Relaxed structures: MgY2In9

One point defect at a time was put into MgY2In9: Y vacancy; In vacancy (site 1 of 4); Y-on-In antisite (site 1 of 4). The perfect cell has 24 atoms. Its lattice was held, and the atoms relaxed.

MgY2In9 (P4/mmm), relaxed in r2SCAN:
{"group": "P4/mmm", "cell": {"a": 4.576, "c": 14.021}, "sites": [["In", "1c", 0.5, 0.5, 0], ["In", "2e", 0, 0.5, 0.5], ["In", "2h", 0.5, 0.5, 0.3357], ["In", "4i", 0, 0.5, 0.1612], ["Mg", "1a", 0, 0, 0], ["Y", "2g", 0, 0, 0.3333]]}

MgY2In9 (P4/mmm), relaxed in PBEsol:
{"group": "P4/mmm", "cell": {"a": 4.538, "c": 13.878}, "sites": [["In", "1c", 0.5, 0.5, 0], ["In", "2e", 0, 0.5, 0.5], ["In", "2h", 0.5, 0.5, 0.3358], ["In", "4i", 0, 0.5, 0.1631], ["Mg", "1a", 0, 0, 0], ["Y", "2g", 0, 0, 0.3345]]}

A neutral Y vacancy in MgY2In9 (P4/mmm), 24-atom cell, relaxed in r2SCAN:
{"group": "I4mm", "cell": {"a": 6.472, "c": 28.042}, "sites": [["In", "4b", 0, 0.5, 0.0005], ["In", "4b", 0, 0.5, 0.1681], ["In", "4b", 0, 0.5, 0.3295], ["In", "8c", 0.2429, 0.2429, 0.2469], ["In", "8c", 0.2434, 0.2434, 0.0838], ["In", "8c", 0.2492, 0.2492, 0.9193], ["Mg", "2a", 0, 0, 0.0006], ["Mg", "2a", 0, 0, 0.5017], ["Y", "2a", 0, 0, 0.3338], ["Y", "2a", 0, 0, 0.6668], ["Y", "2a", 0, 0, 0.8325]]}

A neutral Y vacancy in MgY2In9 (P4/mmm), 24-atom cell, relaxed in PBEsol:
{"group": "I4mm", "cell": {"a": 6.418, "c": 27.755}, "sites": [["In", "4b", 0, 0.5, 0.0005], ["In", "4b", 0, 0.5, 0.1683], ["In", "4b", 0, 0.5, 0.3298], ["In", "8c", 0.2433, 0.2433, 0.2471], ["In", "8c", 0.2437, 0.2437, 0.0845], ["In", "8c", 0.2491, 0.2491, 0.9184], ["Mg", "2a", 0, 0, 0.0004], ["Mg", "2a", 0, 0, 0.5014], ["Y", "2a", 0, 0, 0.3334], ["Y", "2a", 0, 0, 0.6673], ["Y", "2a", 0, 0, 0.8321]]}

A neutral In vacancy (site 1 of 4) in MgY2In9 (P4/mmm), 24-atom cell, relaxed in r2SCAN:
{"group": "I4/mmm", "cell": {"a": 6.472, "c": 28.042}, "sites": [["In", "2b", 0, 0, 0.5], ["In", "4e", 0, 0, 0.1685], ["In", "4e", 0, 0, 0.3379], ["In", "8f", 0.25, 0.25, 0.25], ["In", "16m", 0.2415, 0.2415, 0.0783], ["Mg", "4c", 0, 0.5, 0], ["Y", "8g", 0, 0.5, 0.1666]]}

A neutral In vacancy (site 1 of 4) in MgY2In9 (P4/mmm), 24-atom cell, relaxed in PBEsol:
{"group": "I4/mmm", "cell": {"a": 6.418, "c": 27.755}, "sites": [["In", "2b", 0, 0, 0.5], ["In", "4e", 0, 0, 0.1685], ["In", "4e", 0, 0, 0.3369], ["In", "8f", 0.25, 0.25, 0.25], ["In", "16m", 0.2421, 0.2421, 0.079], ["Mg", "4c", 0, 0.5, 0], ["Y", "8g", 0, 0.5, 0.1668]]}

A neutral Y-on-In antisite (site 1 of 4) in MgY2In9 (P4/mmm), 24-atom cell, relaxed in r2SCAN:
{"group": "I4/mmm", "cell": {"a": 6.472, "c": 28.042}, "sites": [["In", "2b", 0, 0, 0.5], ["In", "4e", 0, 0, 0.166], ["In", "4e", 0, 0, 0.3353], ["In", "8f", 0.25, 0.25, 0.25], ["In", "16m", 0.2494, 0.2494, 0.0809], ["Mg", "4c", 0, 0.5, 0], ["Y", "2a", 0, 0, 0], ["Y", "8g", 0, 0.5, 0.1689]]}

A neutral Y-on-In antisite (site 1 of 4) in MgY2In9 (P4/mmm), 24-atom cell, relaxed in PBEsol:
{"group": "I4/mmm", "cell": {"a": 6.418, "c": 27.755}, "sites": [["In", "2b", 0, 0, 0.5], ["In", "4e", 0, 0, 0.1663], ["In", "4e", 0, 0, 0.3353], ["In", "8f", 0.25, 0.25, 0.25], ["In", "16m", 0.2487, 0.2487, 0.0815], ["Mg", "4c", 0, 0.5, 0], ["Y", "2a", 0, 0, 0], ["Y", "8g", 0, 0.5, 0.1691]]}
